Relaxed structures: Si5C3Ge2

The amount of In in Si5C3Ge2 was varied, by putting it in place of one Si atom (site 3 of 3) in cells of 20 and 10 atoms. In each cell the atoms and the lattice relaxed.

Si5C3Ge2 (I-4m2), relaxed in r2SCAN (VASP):
{"group": "I-4m2", "cell": {"a": 3.36, "c": 24.672}, "sites": [["C", "2b", 0, 0, 0.5], ["C", "4e", 0, 0, 0.2908], ["Ge", "4e", 0, 0, 0.1044], ["Si", "2c", 0, 0.5, 0.25], ["Si", "4f", 0, 0.5, 0.041], ["Si", "4f", 0, 0.5, 0.6675]]}

In substituting for Si (site 3 of 3) in Si5C3Ge2 (I-4m2), 10% In, relaxed in r2SCAN (VASP):
20
Lattice="-3.2505 3.4666 0 -3.2516 -3.4673 0 1.6258 1.7337 12.7308" pbc="T T T"
Si -1.626 0 0.862
In -4.877 -0.001 1.05
Ge -3.033 -0.003 2.846
Ge -0.218 0.003 2.846
Si -3.251 1.733 4.349
Si -3.251 -1.734 4.357
C -4.871 1.692 5.409
C -1.631 1.775 5.409
Si -1.626 0 6.397
Si -1.625 3.467 6.411
C -3.246 -0.015 7.433
C -0.005 0.014 7.433
Si -3.251 1.733 8.377
Si 0 1.733 8.454
Ge -4.822 1.731 10.056
Ge -1.68 1.735 10.056
Si -1.626 0 11.571
Si -1.625 3.467 11.572
C 0 0.151 12.576
C 0.001 3.316 12.576

In substituting for Si (site 3 of 3) in Si5C3Ge2 (I-4m2), 10% In, relaxed in PBEsol (VASP):
20
Lattice="-3.1748 3.4941 0 -3.1763 -3.4953 0 1.5882 1.7476 12.833" pbc="T T T"
Si -1.588 0 0.849
In -4.763 -0.001 1.031
Ge -2.952 -0.004 2.897
Ge -0.224 0.004 2.897
Si -3.176 -1.748 4.41
Si -3.175 1.747 4.398
C -4.757 1.704 5.465
C -1.593 1.789 5.465
Si -1.588 0 6.422
Si -1.587 3.494 6.445
C -3.17 -0.018 7.504
C -0.006 0.018 7.504
Si -3.175 1.747 8.361
Si 0 1.747 8.447
Ge -4.693 1.745 10.161
Ge -1.657 1.748 10.161
Si -1.588 0 11.679
Si -1.587 3.494 11.68
C 0 0.148 12.694
C 0 3.347 12.694

In substituting for Si (site 3 of 3) in Si5C3Ge2 (I-4m2), 20% In, relaxed in r2SCAN (VASP):
10
Lattice="0 -3.5118 0 -3.2254 0 0 1.6127 -1.7559 -13.1606" pbc="T T T"
In 0 -1.756 -12.167
Ge -1.613 -1.756 -10.053
Si -1.613 -3.512 -8.555
C 0 -3.512 -7.481
Si 0 -1.756 -6.501
C -1.613 -1.756 -5.473
Si -1.613 -3.512 -4.497
Ge 0 -3.512 -2.839
Si 0 -1.756 -1.308
C -1.613 -1.756 -0.348

In substituting for Si (site 3 of 3) in Si5C3Ge2 (I-4m2), 20% In, relaxed in PBEsol (VASP):
10
Lattice="0 -3.5574 0 -3.1386 0 0 1.5693 -1.7787 -13.2252" pbc="T T T"
In 0 -1.779 -12.253
Ge -1.569 -1.779 -10.081
Si -1.569 -3.557 -8.594
C 0 -3.557 -7.509
Si 0 -1.779 -6.563
C -1.569 -1.779 -5.481
Si -1.569 -3.557 -4.616
Ge 0 -3.557 -2.809
Si 0 -1.779 -1.297
C -1.569 -1.779 -0.31
